Relaxed structures: Ru4GeP

In Ru4GeP, a fraction x of the P atoms was replaced by B. Every composition used one cell of 12 atoms with 2 of these sites, and the atoms and the lattice relaxed.

Ru4GeP (P4mm), relaxed in optB86b-vdW (VASP):
{"group": "P4mm", "cell": {"a": 3.781, "c": 5.947}, "sites": [["Ge", "1a", 0, 0, 0.7315], ["P", "1b", 0.5, 0.5, 0.2605], ["Ru", "1a", 0, 0, 0.3326], ["Ru", "1b", 0.5, 0.5, 0.6417], ["Ru", "2c", 0, 0.5, 0.0169]]}

Ru8Ge2BP (I4mm), unstable to distortion according to a learned potential, relaxed in PBEsol (Quantum ESPRESSO):
{"group": "I4mm", "cell": {"a": 5.252, "c": 11.682}, "sites": [["B", "2a", 0, 0, 0.6325], ["Ge", "4b", 0, 0.5, 0.3648], ["P", "2a", 0, 0, 0.1287], ["Ru", "2a", 0, 0, 0.3221], ["Ru", "2a", 0, 0, 0.8169], ["Ru", "4b", 0, 0.5, 0.1659], ["Ru", "8c", 0.2431, 0.2431, 0.5096]]}

Ru8Ge2BP (I4mm), unstable to distortion according to a learned potential, relaxed in optB86b-vdW (VASP):
{"group": "I4mm", "cell": {"a": 5.287, "c": 11.772}, "sites": [["B", "2a", 0, 0, 0.6331], ["Ge", "4b", 0, 0.5, 0.3643], ["P", "2a", 0, 0, 0.1289], ["Ru", "2a", 0, 0, 0.3226], ["Ru", "2a", 0, 0, 0.816], ["Ru", "4b", 0, 0.5, 0.1653], ["Ru", "8c", 0.2424, 0.2424, 0.5101]]}

Ru4GeB (P4mm), relaxed in r2SCAN (VASP):
{"group": "P4mm", "cell": {"a": 3.684, "c": 5.81}, "sites": [["B", "1a", 0, 0, 0.2645], ["Ge", "1b", 0.5, 0.5, 0.726], ["Ru", "1a", 0, 0, 0.6373], ["Ru", "1b", 0.5, 0.5, 0.3288], ["Ru", "2c", 0, 0.5, 0.0217]]}

Ru4GeB (P4mm), relaxed in PBEsol (Quantum ESPRESSO):
{"group": "P4mm", "cell": {"a": 3.656, "c": 5.807}, "sites": [["B", "1b", 0.5, 0.5, 0.2644], ["Ge", "1a", 0, 0, 0.7254], ["Ru", "1a", 0, 0, 0.3288], ["Ru", "1b", 0.5, 0.5, 0.6379], ["Ru", "2c", 0, 0.5, 0.0218]]}

Ru4GeB (P4mm), relaxed in optB86b-vdW (VASP):
{"group": "P4mm", "cell": {"a": 3.678, "c": 5.851}, "sites": [["B", "1a", 0, 0, 0.2655], ["Ge", "1b", 0.5, 0.5, 0.7242], ["Ru", "1a", 0, 0, 0.637], ["Ru", "1b", 0.5, 0.5, 0.3275], ["Ru", "2c", 0, 0.5, 0.0229]]}
